Relaxed structures: Cd4ZnS5

In Cd4ZnS5, every Zn atom was replaced by Be or Mg. Each began in the structure of Cd4ZnS5, and the atoms and the lattice relaxed within its symmetry.

Cd4ZnS5 (I-4m2), relaxed in PBEsol (VASP):
{"group": "I-4m2", "cell": {"a": 4.041, "c": 28.908}, "sites": [["Cd", "4e", 0, 0, 0.0942], ["Cd", "4e", 0, 0, 0.3019], ["S", "2c", 0, 0.5, 0.25], ["S", "4f", 0, 0.5, 0.0421], ["S", "4f", 0, 0.5, 0.6462], ["Zn", "2b", 0, 0, 0.5]]}
